MnGaSn (I4mm)

This crystal was modelled from MnAlSi (I4mm) by replacing Si by Sn, then replacing Al by Ga.

Method
PBEsol: plane-wave DFT (our DFT code), gave the structure
HSE06: hybrid DFT (VASP), at the PBEsol geometry
r2SCAN+SOC: meta-GGA DFT (VASP), at the PBEsol geometry

Computing times, on virtual CPUs of a shared AMD EPYC server
Method | k-points | One run
PBEsol (our DFT code) | 11×11×11 | 47 s on 1 CPU
TASK (VASP) | 11×11×11 | not given
r2SCAN+SOC (VASP) | 11×11×11 | not given
HSE06 (VASP) | 6×6×6 | not given
RPA@PBEsol (VASP) | n/a | not given
PBEsol+DMFT (w2dynamics) | 14×14×14 | not given
One run is the wall time to compute the 3-atom cell from scratch, at fixed geometry with those k-points, plus any analysis of its bands, orbitals and charges, which differs between methods. The RPA's time for a cell covers about twenty starts of its program, on the primitive cell and several k-meshes, which count as one run. DMFT's k-points and times are for primitive cells, which can have fewer atoms, and one run covers its bands and all the iterations of its loop.

The formation energy's elemental references include antiferromagnetic fcc Mn. Bulk MnGaSn was computed with parallel spins. At its relaxed geometry under PBEsol, the lower of two antiparallel starts ends about 75 meV per magnetic atom lower, so the moment, gap and stability given are not the ground state's.

Properties
Property | Method and value
Formation energy (eV/atom) | PBEsol gives 0.126
Spin moment per atom (μB) | PBEsol gives 0.50, HSE06 gives 1.07, r2SCAN+SOC gives 0.82
Volume per atom (Å³) | PBEsol gives 15.94
Bulk modulus (GPa) | PBEsol gives 80

It has no band gap in PBEsol, and the states at the Fermi level are mainly Mn d. The machine-learned potential MACE-MPA-0 disagrees on the volume per atom, giving 18.67 Å³. All-electron LDA in the program FLEUR disagrees on the spin moment per atom, giving 0.00 μB. r2SCAN in our DFT code has no result, as it relaxes the crystal to another structure. The hybrid HSE06 in our DFT code has no result, as it relaxes the crystal to another structure. Dynamical mean-field theory (PBEsol+DMFT in w2dynamics; U = 6 eV and J = 0.76 eV on Mn d) describes the paramagnet at 600 K. Such results depend on U and J. The paramagnet is a metal whose quasiparticles are damped, so its mass enhancement is rough. It has a mass enhancement of 3.1 and unscreened d moments of up to 1.6 μB.

Stability
At 0 K, PBEsol finds no imaginary vibration at the zone centre. In PBEsol it is unstable against its elements. The RPA's numerical error is about 5 meV per atom in a crystal with a clear gap and 15 in one without (40 in a magnetic metal), or at times three times that, so it doesn't resolve smaller differences. Its formation energies count from magnetic elements whose own energies can be 0.1 to 0.2 eV per atom off. In RPA@PBEsol (VASP), at the PBEsol geometry and so with some strain energy, this crystal's formation energy from the elements is 0.097 eV/atom.

Structure
The crystal is tetragonal (I4mm). Its primitive cell in POSCAR format:
MnGaSn
1.0
0 -3.2849 0
-3.2849 0 0
1.6425 -1.6425 -4.4323
Ga Sn Mn
1 1 1
Direct
0.347 0.653 0.3059
0.6503 0.3497 0.6994
0.9711 0.0289 0.0579